Relaxed structures: InBAsSb

Hydrostatic pressure was applied to InBAsSb. The atoms and the lattice relaxed at each pressure.

InBAsSb (Pmm2), unstable to distortion according to a learned potential, relaxed in r2SCAN (VASP):
{"group": "Pmm2", "cell": {"a": 3.492, "b": 4.089, "c": 6.393}, "sites": [["As", "1d", 0.5, 0.5, 0.447], ["B", "1b", 0, 0.5, 0.2674], ["In", "1c", 0.5, 0, 0.7093], ["Sb", "1a", 0, 0, 0.0763]]}

InBAsSb (Pmm2), unstable to distortion according to a learned potential, relaxed in PBEsol (VASP):
{"group": "Pmm2", "cell": {"a": 3.459, "b": 4.076, "c": 6.361}, "sites": [["As", "1d", 0.5, 0.5, 0.4463], ["B", "1b", 0, 0.5, 0.266], ["In", "1c", 0.5, 0, 0.7088], ["Sb", "1a", 0, 0, 0.0789]]}

InBAsSb (Pmm2), at 1.5 GPa, relaxed in r2SCAN (VASP):
{"group": "Pmm2", "cell": {"a": 3.471, "b": 4.078, "c": 6.31}, "sites": [["As", "1d", 0.5, 0.5, 0.4479], ["B", "1b", 0, 0.5, 0.2661], ["In", "1c", 0.5, 0, 0.7091], ["Sb", "1a", 0, 0, 0.0769]]}

InBAsSb (Pmm2), at 1.5 GPa, relaxed in PBEsol (VASP):
{"group": "Pmm2", "cell": {"a": 3.435, "b": 4.053, "c": 6.306}, "sites": [["As", "1d", 0.5, 0.5, 0.4469], ["B", "1b", 0, 0.5, 0.2652], ["In", "1c", 0.5, 0, 0.7088], ["Sb", "1a", 0, 0, 0.079]]}

InBAsSb (Pmm2), at 3 GPa, relaxed in r2SCAN (VASP):
{"group": "Pmm2", "cell": {"a": 3.448, "b": 4.103, "c": 6.178}, "sites": [["As", "1d", 0.5, 0.5, 0.4497], ["B", "1b", 0, 0.5, 0.2631], ["In", "1c", 0.5, 0, 0.7083], ["Sb", "1a", 0, 0, 0.0789]]}

InBAsSb (Pmm2), at 3 GPa, relaxed in PBEsol (VASP):
{"group": "Pmm2", "cell": {"a": 3.411, "b": 4.091, "c": 6.149}, "sites": [["As", "1d", 0.5, 0.5, 0.449], ["B", "1b", 0, 0.5, 0.2615], ["In", "1c", 0.5, 0, 0.7078], ["Sb", "1a", 0, 0, 0.0817]]}

InBAsSb (Pmm2), at 4.5 GPa, relaxed in r2SCAN (VASP):
{"group": "Pmm2", "cell": {"a": 3.423, "b": 4.098, "c": 6.113}, "sites": [["As", "1d", 0.5, 0.5, 0.4505], ["B", "1b", 0, 0.5, 0.2616], ["In", "1c", 0.5, 0, 0.7079], ["Sb", "1a", 0, 0, 0.0799]]}

InBAsSb (Pmm2), at 4.5 GPa, relaxed in PBEsol (VASP):
{"group": "Pmm2", "cell": {"a": 3.387, "b": 4.092, "c": 6.077}, "sites": [["As", "1d", 0.5, 0.5, 0.45], ["B", "1b", 0, 0.5, 0.2597], ["In", "1c", 0.5, 0, 0.7072], ["Sb", "1a", 0, 0, 0.083]]}
